Relaxed structures: Sr2MgWO6

Hydrostatic pressure was applied to Sr2MgWO6. The atoms and the lattice relaxed at each pressure.

Sr2MgWO6 (I4/m), at 5 GPa, relaxed in PBE (VASP):
{"group": "I4/m", "cell": {"a": 5.556, "c": 7.971}, "sites": [["Mg", "2a", 0, 0, 0], ["O", "4e", 0, 0, 0.2576], ["O", "8h", 0.2032, 0.7188, 0.5], ["Sr", "4d", 0, 0.5, 0.25], ["W", "2b", 0, 0, 0.5]]}

Sr2MgWO6 (I4/m), at 10 GPa, relaxed in PBE (VASP):
{"group": "I4/m", "cell": {"a": 5.496, "c": 7.902}, "sites": [["Mg", "2a", 0, 0, 0], ["O", "4e", 0, 0, 0.2565], ["O", "8h", 0.2035, 0.7165, 0.5], ["Sr", "4d", 0, 0.5, 0.25], ["W", "2b", 0, 0, 0.5]]}

Sr2MgWO6 (I4/m), at 20 GPa, relaxed in PBE (VASP):
{"group": "I4/m", "cell": {"a": 5.396, "c": 7.789}, "sites": [["Mg", "2a", 0, 0, 0], ["O", "4e", 0, 0, 0.2548], ["O", "8h", 0.2035, 0.7126, 0.5], ["Sr", "4d", 0, 0.5, 0.25], ["W", "2b", 0, 0, 0.5]]}

Sr2MgWO6 (I4/m), at 20 GPa, relaxed in PBEsol (GPAW):
{"group": "I4/m", "cell": {"a": 5.34, "c": 7.728}, "sites": [["Mg", "2a", 0, 0, 0], ["O", "4e", 0, 0, 0.2549], ["O", "8h", 0.2013, 0.7104, 0.5], ["Sr", "4d", 0, 0.5, 0.25], ["W", "2b", 0, 0, 0.5]]}
